Relaxed structures: ScTiCo2

In ScTiCo2, one Sc atom in 8 was replaced by Y or Nb. All runs used one cell of 32 atoms, in which the atoms and the lattice relaxed.

Y substituting for Sc in ScTiCo2 (P4/mmm), 1 in 8, spin-polarized, relaxed in PBEsol:
{"group": "I4/mmm", "cell": {"a": 8.464, "c": 12.376}, "sites": [["Co", "16n", 0, 0.2492, 0.3637], ["Co", "16n", 0, 0.2548, 0.1413], ["Sc", "2b", 0, 0, 0.5], ["Sc", "4c", 0, 0.5, 0], ["Sc", "8h", 0.2474, 0.2474, 0.5], ["Ti", "4d", 0, 0.5, 0.25], ["Ti", "4e", 0, 0, 0.2534], ["Ti", "8f", 0.25, 0.25, 0.25], ["Y", "2a", 0, 0, 0]]}

Y substituting for Sc in ScTiCo2 (P4/mmm), 1 in 8, spin-polarized, relaxed in r2SCAN (doubtful):
{"group": "I4/mmm", "cell": {"a": 8.656, "c": 12.469}, "sites": [["Co", "16n", 0, 0.2496, 0.3636], ["Co", "16n", 0, 0.2547, 0.1391], ["Sc", "2b", 0, 0, 0.5], ["Sc", "4c", 0, 0.5, 0], ["Sc", "8h", 0.2469, 0.2469, 0.5], ["Ti", "4d", 0, 0.5, 0.25], ["Ti", "4e", 0, 0, 0.2529], ["Ti", "8f", 0.25, 0.25, 0.25], ["Y", "2a", 0, 0, 0]]}

Nb substituting for Sc in ScTiCo2 (P4/mmm), 1 in 8, spin-polarized, relaxed in PBEsol:
{"group": "I4/mmm", "cell": {"a": 8.432, "c": 12.253}, "sites": [["Co", "16n", 0, 0.2429, 0.1332], ["Co", "16n", 0, 0.2516, 0.361], ["Nb", "2a", 0, 0, 0], ["Sc", "2b", 0, 0, 0.5], ["Sc", "4c", 0, 0.5, 0], ["Sc", "8h", 0.2483, 0.2483, 0.5], ["Ti", "4d", 0, 0.5, 0.25], ["Ti", "4e", 0, 0, 0.2509], ["Ti", "8f", 0.25, 0.25, 0.25]]}

Nb substituting for Sc in ScTiCo2 (P4/mmm), 1 in 8, spin-polarized, relaxed in r2SCAN (doubtful):
{"group": "I4/mmm", "cell": {"a": 8.62, "c": 12.347}, "sites": [["Co", "16n", 0, 0.2434, 0.1325], ["Co", "16n", 0, 0.2509, 0.3625], ["Nb", "2a", 0, 0, 0], ["Sc", "2b", 0, 0, 0.5], ["Sc", "4c", 0, 0.5, 0], ["Sc", "8h", 0.2488, 0.2488, 0.5], ["Ti", "4d", 0, 0.5, 0.25], ["Ti", "4e", 0, 0, 0.251], ["Ti", "8f", 0.25, 0.25, 0.25]]}
